Relaxed structures: NiSn2

One point defect at a time was put into NiSn2: Ni vacancy; Sn vacancy; Ni interstitial. The perfect cell has 24 atoms. Its lattice was held, and the atoms relaxed.

NiSn2 (Fm-3m), relaxed in r2SCAN+rVV10:
{"group": "Fm-3m", "cell": {"a": 6.198}, "sites": [["Ni", "4a", 0, 0, 0], ["Sn", "8c", 0.25, 0.25, 0.25]]}

A neutral Ni vacancy in NiSn2 (Fm-3m), 24-atom cell, relaxed in r2SCAN:
{"group": "Fm-3m", "cell": {"a": 12.453}, "sites": [["Ni", "4b", 0, 0, 0.5], ["Ni", "24d", 0, 0.25, 0.25], ["Sn", "32f", 0.1235, 0.1235, 0.1235], ["Sn", "32f", 0.1254, 0.1254, 0.3746]]}

A neutral Ni vacancy in NiSn2 (Fm-3m), 24-atom cell, relaxed in PBEsol:
{"group": "Fm-3m", "cell": {"a": 12.397}, "sites": [["Ni", "4b", 0, 0, 0.5], ["Ni", "24d", 0, 0.25, 0.25], ["Sn", "32f", 0.1235, 0.1235, 0.1235], ["Sn", "32f", 0.1255, 0.1255, 0.3745]]}

A neutral Ni vacancy in NiSn2 (Fm-3m), 24-atom cell, relaxed in r2SCAN+rVV10:
{"group": "Fm-3m", "cell": {"a": 12.397}, "sites": [["Ni", "4b", 0, 0, 0.5], ["Ni", "24d", 0, 0.25, 0.25], ["Sn", "32f", 0.1234, 0.1234, 0.1234], ["Sn", "32f", 0.1254, 0.1254, 0.3746]]}

A neutral Sn vacancy in NiSn2 (Fm-3m), 24-atom cell, relaxed in r2SCAN:
{"group": "F-43m", "cell": {"a": 12.453}, "sites": [["Ni", "16e", 0.1233, 0.1233, 0.6233], ["Ni", "16e", 0.1293, 0.1293, 0.1293], ["Sn", "4b", 0, 0, 0.5], ["Sn", "4c", 0.25, 0.25, 0.25], ["Sn", "4d", 0.25, 0.25, 0.75], ["Sn", "24f", 0, 0, 0.2373], ["Sn", "24g", 0.0005, 0.25, 0.75]]}

A neutral Sn vacancy in NiSn2 (Fm-3m), 24-atom cell, relaxed in PBEsol:
{"group": "F-43m", "cell": {"a": 12.397}, "sites": [["Ni", "16e", 0.1233, 0.1233, 0.6233], ["Ni", "16e", 0.1294, 0.1294, 0.1294], ["Sn", "4b", 0, 0, 0.5], ["Sn", "4c", 0.25, 0.25, 0.25], ["Sn", "4d", 0.25, 0.25, 0.75], ["Sn", "24f", 0, 0, 0.2365], ["Sn", "24g", 0.0007, 0.25, 0.75]]}

A neutral Sn vacancy in NiSn2 (Fm-3m), 24-atom cell, relaxed in r2SCAN+rVV10:
{"group": "F-43m", "cell": {"a": 12.397}, "sites": [["Ni", "16e", 0.1234, 0.1234, 0.6234], ["Ni", "16e", 0.1292, 0.1292, 0.1292], ["Sn", "4b", 0, 0, 0.5], ["Sn", "4c", 0.25, 0.25, 0.25], ["Sn", "4d", 0.25, 0.25, 0.75], ["Sn", "24f", 0, 0, 0.237], ["Sn", "24g", 0.0005, 0.25, 0.75]]}

A neutral Ni interstitial in NiSn2 (Fm-3m), 24-atom cell, relaxed in r2SCAN:
{"group": "Fm-3m", "cell": {"a": 12.453}, "sites": [["Ni", "4b", 0, 0, 0.5], ["Ni", "8c", 0.25, 0.25, 0.25], ["Ni", "24e", 0, 0, 0.2503], ["Sn", "32f", 0.1245, 0.1245, 0.1245], ["Sn", "32f", 0.1269, 0.1269, 0.3731]]}

A neutral Ni interstitial in NiSn2 (Fm-3m), 24-atom cell, relaxed in PBEsol:
{"group": "Fm-3m", "cell": {"a": 12.397}, "sites": [["Ni", "4b", 0, 0, 0.5], ["Ni", "8c", 0.25, 0.25, 0.25], ["Ni", "24e", 0, 0, 0.2514], ["Sn", "32f", 0.1245, 0.1245, 0.1245], ["Sn", "32f", 0.1271, 0.1271, 0.3729]]}

A neutral Ni interstitial in NiSn2 (Fm-3m), 24-atom cell, relaxed in r2SCAN+rVV10:
{"group": "Fm-3m", "cell": {"a": 12.397}, "sites": [["Ni", "4b", 0, 0, 0.5], ["Ni", "8c", 0.25, 0.25, 0.25], ["Ni", "24e", 0, 0, 0.2505], ["Sn", "32f", 0.1244, 0.1244, 0.1244], ["Sn", "32f", 0.1269, 0.1269, 0.3731]]}
